Relaxed structures: Ta5CN4

The amount of W in Ta5CN4 was varied, by putting it in place of one Ta atom (site 3 of 3) in cells of 40 and 10 atoms. In each cell the atoms and the lattice relaxed.

Ta5CN4 (P-6m2), relaxed in optB88-vdW (Quantum ESPRESSO):
{"group": "P-6m2", "cell": {"a": 2.97, "c": 14.461}, "sites": [["C", "1e", "2/3", "1/3", 0], ["N", "2i", "2/3", "1/3", 0.2023], ["N", "2i", "2/3", "1/3", 0.4003], ["Ta", "1b", 0, 0, 0.5], ["Ta", "2g", 0, 0, 0.0987], ["Ta", "2g", 0, 0, 0.2999]]}

Ta5CN4 (P-6m2), relaxed in N12 (VASP):
{"group": "P-6m2", "cell": {"a": 2.929, "c": 14.269}, "sites": [["C", "1e", "2/3", "1/3", 0], ["N", "2i", "2/3", "1/3", 0.2023], ["N", "2i", "2/3", "1/3", 0.4003], ["Ta", "1b", 0, 0, 0.5], ["Ta", "2g", 0, 0, 0.0987], ["Ta", "2g", 0, 0, 0.2999]]}

W substituting for Ta (site 3 of 3) in Ta5CN4 (P-6m2), 5% W, relaxed in r2SCAN (our DFT code):
{"group": "P-6m2", "cell": {"a": 5.905, "c": 14.384}, "sites": [["C", "1a", 0, 0, 0], ["C", "3j", 0, 0.5, 0], ["N", "2g", 0, 0, 0.2031], ["N", "2g", 0, 0, 0.4015], ["N", "6n", 0.5002, 0.0005, 0.2033], ["N", "6n", 0.5004, 0.0008, 0.4025], ["Ta", "2i", "2/3", "1/3", 0.0986], ["Ta", "2i", "2/3", "1/3", 0.3004], ["Ta", "3k", 0.1674, 0.3347, 0.5], ["Ta", "6n", 0.1662, 0.3325, 0.3], ["Ta", "6n", 0.1667, 0.3334, 0.0985], ["W", "1f", "2/3", "1/3", 0.5]]}

W substituting for Ta (site 3 of 3) in Ta5CN4 (P-6m2), 5% W, relaxed in PBEsol (our DFT code):
{"group": "P-6m2", "cell": {"a": 5.878, "c": 14.317}, "sites": [["C", "1a", 0, 0, 0], ["C", "3j", 0, 0.5, 0], ["N", "2g", 0, 0, 0.2028], ["N", "2g", 0, 0, 0.4013], ["N", "6n", 0.5002, 0.0005, 0.2031], ["N", "6n", 0.5006, 0.0012, 0.4023], ["Ta", "2i", "2/3", "1/3", 0.0989], ["Ta", "2i", "2/3", "1/3", 0.3004], ["Ta", "3k", 0.1672, 0.3344, 0.5], ["Ta", "6n", 0.1663, 0.3325, 0.3001], ["Ta", "6n", 0.1667, 0.3334, 0.0988], ["W", "1f", "2/3", "1/3", 0.5]]}

W substituting for Ta (site 3 of 3) in Ta5CN4 (P-6m2), 5% W, relaxed in N12 (VASP):
{"group": "P-6m2", "cell": {"a": 5.849, "c": 14.264}, "sites": [["C", "1a", 0, 0, 0], ["C", "3j", 0, 0.5, 0], ["N", "2g", 0, 0, 0.2029], ["N", "2g", 0, 0, 0.4014], ["N", "6n", 0.5002, 0.0005, 0.2032], ["N", "6n", 0.5005, 0.0009, 0.4023], ["Ta", "2i", "2/3", "1/3", 0.0988], ["Ta", "2i", "2/3", "1/3", 0.3004], ["Ta", "3k", 0.1671, 0.3343, 0.5], ["Ta", "6n", 0.1663, 0.3325, 0.3001], ["Ta", "6n", 0.1667, 0.3334, 0.0987], ["W", "1f", "2/3", "1/3", 0.5]]}

W substituting for Ta (site 3 of 3) in Ta5CN4 (P-6m2), 5% W, relaxed in r2SCAN+SOC (our DFT code):
{"group": "P-6m2", "cell": {"a": 5.903, "c": 14.375}, "sites": [["C", "1a", 0, 0, 0], ["C", "3j", 0, 0.5, 0], ["N", "2g", 0, 0, 0.2029], ["N", "2g", 0, 0, 0.4014], ["N", "6n", 0.5002, 0.0005, 0.2032], ["N", "6n", 0.5004, 0.0008, 0.4023], ["Ta", "2i", "2/3", "1/3", 0.0985], ["Ta", "2i", "2/3", "1/3", 0.3003], ["Ta", "3k", 0.1674, 0.3347, 0.5], ["Ta", "6n", 0.1662, 0.3325, 0.3], ["Ta", "6n", 0.1667, 0.3334, 0.0985], ["W", "1f", "2/3", "1/3", 0.5]]}

W substituting for Ta (site 3 of 3) in Ta5CN4 (P-6m2), 5% W, relaxed in HISS (our DFT code):
{"group": "P-6m2", "cell": {"a": 5.87, "c": 14.298}, "sites": [["C", "1a", 0, 0, 0], ["C", "3j", 0.5, 0, 0], ["N", "2g", 0, 0, 0.2029], ["N", "2g", 0, 0, 0.4016], ["N", "6n", 0.5003, 0.0005, 0.2031], ["N", "6n", 0.5005, 0.0009, 0.4026], ["Ta", "2i", "2/3", "1/3", 0.0985], ["Ta", "2i", "2/3", "1/3", 0.3004], ["Ta", "3k", 0.1675, 0.3349, 0.5], ["Ta", "6n", 0.1663, 0.3326, 0.3], ["Ta", "6n", 0.1667, 0.3334, 0.0985], ["W", "1f", "2/3", "1/3", 0.5]]}

W substituting for Ta (site 3 of 3) in Ta5CN4 (P-6m2), 5% W, relaxed in HSE06 (our DFT code):
{"group": "P-6m2", "cell": {"a": 5.888, "c": 14.336}, "sites": [["C", "1a", 0, 0, 0], ["C", "3j", 0, 0.5, 0], ["N", "2g", 0, 0, 0.2029], ["N", "2g", 0, 0, 0.4015], ["N", "6n", 0.5002, 0.0005, 0.2032], ["N", "6n", 0.5005, 0.001, 0.4026], ["Ta", "2i", "2/3", "1/3", 0.0986], ["Ta", "2i", "2/3", "1/3", 0.3004], ["Ta", "3k", 0.1674, 0.3348, 0.5], ["Ta", "6n", 0.1663, 0.3325, 0.3], ["Ta", "6n", 0.1667, 0.3334, 0.0985], ["W", "1f", "2/3", "1/3", 0.5]]}

W substituting for Ta (site 3 of 3) in Ta5CN4 (P-6m2), 20% W, relaxed in r2SCAN (our DFT code):
10
Lattice="2.9447 0 0 -1.4723 2.5502 0 0 0 14.3527" pbc="T T T"
C 1.472 0.85 0
Ta 0 0 1.418
N 1.472 0.85 2.95
Ta 0 0 4.325
N 1.472 0.85 5.799
W 0 0 7.176
N 1.472 0.85 8.553
Ta 0 0 10.028
N 1.472 0.85 11.402
Ta 0 0 12.935

W substituting for Ta (site 3 of 3) in Ta5CN4 (P-6m2), 20% W, relaxed in PBEsol (our DFT code):
10
Lattice="2.9321 0 0 -1.466 2.5392 0 0 0 14.2732" pbc="T T T"
C 1.466 0.846 0
Ta 0 0 1.415
N 1.466 0.846 2.924
Ta 0 0 4.302
N 1.466 0.846 5.763
W 0 0 7.137
N 1.466 0.846 8.51
Ta 0 0 9.971
N 1.466 0.846 11.349
Ta 0 0 12.858

W substituting for Ta (site 3 of 3) in Ta5CN4 (P-6m2), 20% W, relaxed in optB88-vdW (Quantum ESPRESSO):
10
Lattice="2.9589 0 0 -1.4795 2.5625 0 0 0 14.4245" pbc="T T T"
C 1.479 0.854 0
Ta 0 0 1.426
N 1.479 0.854 2.958
Ta 0 0 4.345
N 1.479 0.854 5.822
W 0 0 7.212
N 1.479 0.854 8.602
Ta 0 0 10.079
N 1.479 0.854 11.466
Ta 0 0 12.998

W substituting for Ta (site 3 of 3) in Ta5CN4 (P-6m2), 20% W, relaxed in N12 (VASP):
10
Lattice="2.9183 0 0 -1.4591 2.5273 0 0 0 14.2327" pbc="T T T"
C 1.459 0.842 0
Ta 0 0 1.409
N 1.459 0.842 2.919
Ta 0 0 4.289
N 1.459 0.842 5.746
W 0 0 7.116
N 1.459 0.842 8.487
Ta 0 0 9.944
N 1.459 0.842 11.314
Ta 0 0 12.824

W substituting for Ta (site 3 of 3) in Ta5CN4 (P-6m2), 20% W, relaxed in r2SCAN+SOC (our DFT code):
10
Lattice="2.9436 0 0 -1.4718 2.5492 0 0 0 14.348" pbc="T T T"
C 1.472 0.85 0
Ta 0 0 1.417
N 1.472 0.85 2.948
Ta 0 0 4.323
N 1.472 0.85 5.797
W 0 0 7.174
N 1.472 0.85 8.551
Ta 0 0 10.025
N 1.472 0.85 11.4
Ta 0 0 12.93

W substituting for Ta (site 3 of 3) in Ta5CN4 (P-6m2), 20% W, relaxed in HISS (our DFT code):
10
Lattice="2.9252 0 0 -1.4626 2.5333 0 0 0 14.2794" pbc="T T T"
C 1.463 0.844 0
Ta 0 0 1.409
N 1.463 0.844 2.946
Ta 0 0 4.303
N 1.463 0.844 5.781
W 0 0 7.14
N 1.463 0.844 8.498
Ta 0 0 9.977
N 1.463 0.844 11.334
Ta 0 0 12.87

W substituting for Ta (site 3 of 3) in Ta5CN4 (P-6m2), 20% W, relaxed in HSE06 (our DFT code):
10
Lattice="2.9347 0 0 -1.4673 2.5415 0 0 0 14.3158" pbc="T T T"
C 1.467 0.847 0
Ta 0 0 1.415
N 1.467 0.847 2.949
Ta 0 0 4.314
N 1.467 0.847 5.79
W 0 0 7.158
N 1.467 0.847 8.526
Ta 0 0 10.001
N 1.467 0.847 11.367
Ta 0 0 12.901
